MnFeNi6 (P4/mmm)

The starting structure is that of Ni3Fe (Pm-3m), with 1/2 of the Fe replaced by Mn in one ordered arrangement.

How was it computed?
Structure relaxed by PBEsol in a DFT program. Relaxed separately: the machine-learned potential SevenNet-0.

Computing times, on virtual CPUs of a shared Intel Xeon (Granite Rapids) server
Method | k-points | One run
PBEsol | 10×10×5 | 2.7 min on 2 CPUs
SevenNet-0 | n/a | under 1 s on 1 CPU
One run is the wall time to compute the 8-atom cell from scratch, at fixed geometry with those k-points, plus any analysis of its bands, orbitals and charges, which differs between methods.

The density of states is a broadened average over interpolated bands, and can be 20% or more from the value at the Fermi level itself. The formation energy's elemental references include antiferromagnetic fcc Mn. Bulk MnFeNi6 was computed with parallel spins. At its relaxed geometry under PBEsol, the lower of two antiparallel starts ends about 30 meV per magnetic atom higher, and no other order was tried.

What does the calculation predict?
Property | PBEsol | SevenNet-0
Formation energy (eV/atom) | −0.090 | −0.037
Spin moment per atom (μB) | 1.23 | n/a
Volume per atom (Å³) | 10.73 | 11.16
Bulk modulus (GPa) | n/a | 171
Density of states at E_F (states/eV per atom) | 0.77 | n/a

It has no band gap in PBEsol, and the states at the Fermi level are mainly Ni d.

What is known of its stability?
At 0 K, SevenNet-0 finds no imaginary vibration in a supercell of 32 atoms.

Where are the atoms?
data_MnFeNi6
_symmetry_space_group_name_H-M 'P4/mmm'
_symmetry_Int_Tables_number 123
_cell_length_a 3.5
_cell_length_b 3.5
_cell_length_c 7.007
_cell_angle_alpha 90
_cell_angle_beta 90
_cell_angle_gamma 90
loop_
_atom_site_label
_atom_site_fract_x
_atom_site_fract_y
_atom_site_fract_z
Mn1 0 0 0
Fe1 0 0 0.5
Ni1 0 0.5 0.2538
Ni2 0.5 0.5 0
Ni3 0.5 0.5 0.5